Relaxed structures: Co4Ni5

Films of Co4Ni5 with (100) faces were cut to different thicknesses. Each has the bulk's composition, and bare surfaces. Indices refer to the conventional cell of the ordered crystal (I4/mmm). On the cubic axes of the simpler crystal in which Co and Ni aren't told apart, (100) is of the type {110}. The in-plane lattice was held at the bulk's, and all atoms relaxed.

The (100) surface of Co4Ni5 (I4/mmm), 3.7 Å film, spin-polarized, relaxed in r2SCAN:
9
Lattice="3.4732 0 0 0 7.4124 0 0 0 15.4665" pbc="T T F"
Co 0 0 6.637
Ni 0 2.464 6.587
Ni 0 4.948 6.587
Co 1.737 1.265 7.733
Ni 1.737 3.706 7.733
Co 1.737 6.147 7.733
Co 0 0 8.829
Ni 0 2.464 8.88
Ni 0 4.948 8.88

The (100) surface of Co4Ni5 (I4/mmm), 3.7 Å film, spin-polarized, relaxed in PBEsol:
9
Lattice="3.4521 0 0 0 7.3579 0 0 0 15.4665" pbc="T T F"
Co 0 0 6.61
Ni 0 2.435 6.582
Ni 0 4.923 6.582
Co 1.726 1.215 7.733
Ni 1.726 3.679 7.733
Co 1.726 6.142 7.733
Co 0 0 8.856
Ni 0 2.435 8.884
Ni 0 4.923 8.884

The (100) surface of Co4Ni5 (I4/mmm), 7.4 Å film, spin-polarized, relaxed in r2SCAN:
18
Lattice="3.4732 0 0 0 7.4124 0 0 0 19.1454" pbc="T T F"
Co 0 0 6.641
Ni 0 2.466 6.567
Ni 0 4.946 6.567
Co 1.737 1.244 7.676
Ni 1.737 3.706 7.692
Co 1.737 6.168 7.676
Co 0 0 8.948
Ni 0 2.471 8.98
Ni 0 4.942 8.98
Ni 1.737 1.235 10.166
Co 1.737 3.706 10.198
Ni 1.737 6.177 10.166
Ni 0 0 11.453
Co 0 2.462 11.47
Co 0 4.95 11.47
Co 1.737 3.706 12.504
Ni 1.737 1.24 12.578
Ni 1.737 6.172 12.578

The (100) surface of Co4Ni5 (I4/mmm), 7.4 Å film, spin-polarized, relaxed in PBEsol:
18
Lattice="3.4521 0 0 0 7.3579 0 0 0 19.1454" pbc="T T F"
Co 0 0 6.637
Ni 0 2.438 6.597
Ni 0 4.92 6.597
Co 1.726 1.216 7.7
Ni 1.726 3.679 7.721
Co 1.726 6.142 7.7
Co 0 0 8.942
Ni 0 2.45 8.978
Ni 0 4.908 8.978
Ni 1.726 1.229 10.168
Co 1.726 3.679 10.203
Ni 1.726 6.129 10.168
Ni 0 0 11.424
Co 0 2.463 11.445
Co 0 4.895 11.445
Ni 1.726 1.241 12.549
Co 1.726 3.679 12.508
Ni 1.726 6.117 12.549

The (100) surface of Co4Ni5 (I4/mmm), 11.0 Å film, spin-polarized, relaxed in r2SCAN:
27
Lattice="3.4732 0 0 0 7.4124 0 0 0 22.8243" pbc="T T F"
Ni 0 2.469 6.548
Ni 0 4.943 6.548
Co 0 0 6.613
Co 1.737 1.245 7.652
Ni 1.737 3.706 7.674
Co 1.737 6.168 7.652
Co 0 0 8.92
Ni 0 2.466 8.96
Ni 0 4.946 8.96
Ni 1.737 1.239 10.167
Co 1.737 3.706 10.202
Ni 1.737 6.174 10.167
Ni 0 0 11.412
Co 0 2.492 11.412
Co 0 4.92 11.412
Co 1.737 3.706 12.623
Ni 1.737 1.239 12.657
Ni 1.737 6.174 12.657
Co 0 0 13.904
Ni 0 2.466 13.864
Ni 0 4.946 13.864
Ni 1.737 3.706 15.15
Co 1.737 1.245 15.173
Co 1.737 6.168 15.173
Co 0 0 16.212
Ni 0 2.469 16.276
Ni 0 4.943 16.276

The (100) surface of Co4Ni5 (I4/mmm), 11.0 Å film, spin-polarized, relaxed in PBEsol:
27
Lattice="3.4521 0 0 0 7.3579 0 0 0 22.8243" pbc="T T F"
Co 0 0 6.627
Ni 0 2.439 6.59
Ni 0 4.919 6.59
Co 1.726 1.218 7.686
Ni 1.726 3.679 7.721
Co 1.726 6.14 7.686
Co 0 0 8.942
Ni 0 2.446 8.976
Ni 0 4.912 8.976
Ni 1.726 1.229 10.178
Co 1.726 3.679 10.214
Ni 1.726 6.129 10.178
Ni 0 0 11.412
Co 0 2.477 11.412
Co 0 4.881 11.412
Ni 1.726 1.229 12.646
Co 1.726 3.679 12.61
Ni 1.726 6.129 12.646
Ni 0 2.446 13.849
Ni 0 4.912 13.849
Co 0 0 13.882
Co 1.726 1.218 15.138
Ni 1.726 3.679 15.104
Co 1.726 6.14 15.138
Co 0 0 16.197
Ni 0 2.439 16.234
Ni 0 4.919 16.234

The (100) surface of Co4Ni5 (I4/mmm), 14.7 Å film, spin-polarized, relaxed in r2SCAN:
36
Lattice="3.4732 0 0 0 7.4124 0 0 0 26.5032" pbc="T T F"
Ni 0 2.468 6.547
Ni 0 4.944 6.547
Co 0 0 6.608
Co 1.737 1.244 7.646
Co 1.737 6.168 7.646
Ni 1.737 3.706 7.673
Co 0 0 8.914
Ni 0 2.466 8.952
Ni 0 4.946 8.952
Ni 1.737 1.238 10.158
Co 1.737 3.706 10.197
Ni 1.737 6.174 10.158
Ni 0 0 11.399
Co 0 2.493 11.395
Co 0 4.92 11.395
Ni 1.737 1.242 12.64
Co 1.737 3.706 12.608
Ni 1.737 6.17 12.64
Co 0 0 13.895
Ni 0 2.464 13.863
Ni 0 4.948 13.863
Co 1.737 1.214 15.109
Ni 1.737 3.706 15.104
Co 1.737 6.199 15.109
Co 0 0 16.306
Ni 0 2.468 16.345
Ni 0 4.944 16.345
Ni 1.737 1.24 17.551
Co 1.737 3.706 17.589
Ni 1.737 6.173 17.551
Ni 0 0 18.831
Co 0 2.462 18.857
Co 0 4.951 18.857
Co 1.737 3.706 19.895
Ni 1.737 1.238 19.957
Ni 1.737 6.174 19.957

The (100) surface of Co4Ni5 (I4/mmm), 14.7 Å film, spin-polarized, relaxed in PBEsol:
36
Lattice="3.4521 0 0 0 7.3579 0 0 0 26.5032" pbc="T T F"
Co 0 0 6.624
Ni 0 2.439 6.589
Ni 0 4.919 6.589
Co 1.726 1.218 7.686
Ni 1.726 3.679 7.72
Co 1.726 6.14 7.686
Co 0 0 8.941
Ni 0 2.446 8.975
Ni 0 4.912 8.975
Ni 1.726 1.229 10.175
Co 1.726 3.679 10.214
Ni 1.726 6.129 10.175
Ni 0 0 11.413
Co 0 2.476 11.407
Co 0 4.882 11.407
Ni 1.726 1.233 12.644
Co 1.726 3.679 12.615
Ni 1.726 6.125 12.644
Co 0 0 13.888
Ni 0 2.446 13.859
Ni 0 4.912 13.859
Co 1.726 1.203 15.096
Ni 1.726 3.679 15.09
Co 1.726 6.155 15.096
Co 0 0 16.289
Ni 0 2.45 16.328
Ni 0 4.908 16.328
Ni 1.726 1.233 17.528
Ni 1.726 6.125 17.528
Co 1.726 3.679 17.563
Ni 0 0 18.783
Co 0 2.461 18.817
Co 0 4.897 18.817
Ni 1.726 1.24 19.915
Co 1.726 3.679 19.879
Ni 1.726 6.118 19.915
